Computed properties of Hf3ZrC2 (C2/m)

This crystal was derived from Hf3ZrC2 (R-3m) by rearranging the Zr and Hf atoms into a pattern of space group C2/m.

How was it computed?
Structure relaxed by r2SCAN in the program VASP. Relaxed separately: PBEsol (GPAW).

Computing times, on virtual CPUs of a shared Intel Xeon server
Method | k-points | One run
r2SCAN (VASP) | 6×6×6 | not given
r2SCAN (GPAW) | 6×6×6 | 11 min on 8 CPUs
PBEsol (GPAW) | 6×6×6 | 4.8 min on 8 CPUs
OFR2 (VASP) | 6×6×6 | not given
One run is the wall time to compute the 12-atom cell from scratch, at fixed geometry with those k-points, plus any analysis of its bands, orbitals and charges, which differs between methods.

The formation energy's elemental references include diamond-cubic C. The density of states is a broadened average over interpolated bands, and can be 20% or more from the value at the Fermi level itself.

Where are the atoms?
The crystal is monoclinic (C2/m). Its primitive cell in POSCAR format:
Hf3ZrC2
1.0
3.3056 1.8925 5.2771
-3.2863 1.8973 5.2635
0.0138 -3.809 5.2771
C Zr Hf
4 2 6
Direct
0.9974 0.0018 0.9974
0.5043 0.5 0.9957
0.9957 0.5 0.5043
0.5026 0.9982 0.5026
0.2528 0.2538 0.2528
0.2472 0.7462 0.2472
0.746 0.7458 0.746
0.754 0.2542 0.754
0.7575 0.7538 0.257
0.243 0.2462 0.7425
0.257 0.7538 0.7575
0.7425 0.2462 0.243

What does the calculation predict?
Property | Method and value
Formation energy (eV/atom) | r2SCAN gives −0.793, PBEsol gives −0.702
Volume per atom (Å³) | r2SCAN gives 16.52, PBEsol gives 16.19
Density of states within 0.4 eV of E_F (states/eV per atom) | r2SCAN gives 0.53, PBEsol gives 0.53

It has no band gap in r2SCAN, and the states at the Fermi level are mainly Hf d and Zr d. The machine-learned potential PET-MAD-S 1.6 has no result, as it relaxes the crystal to another structure.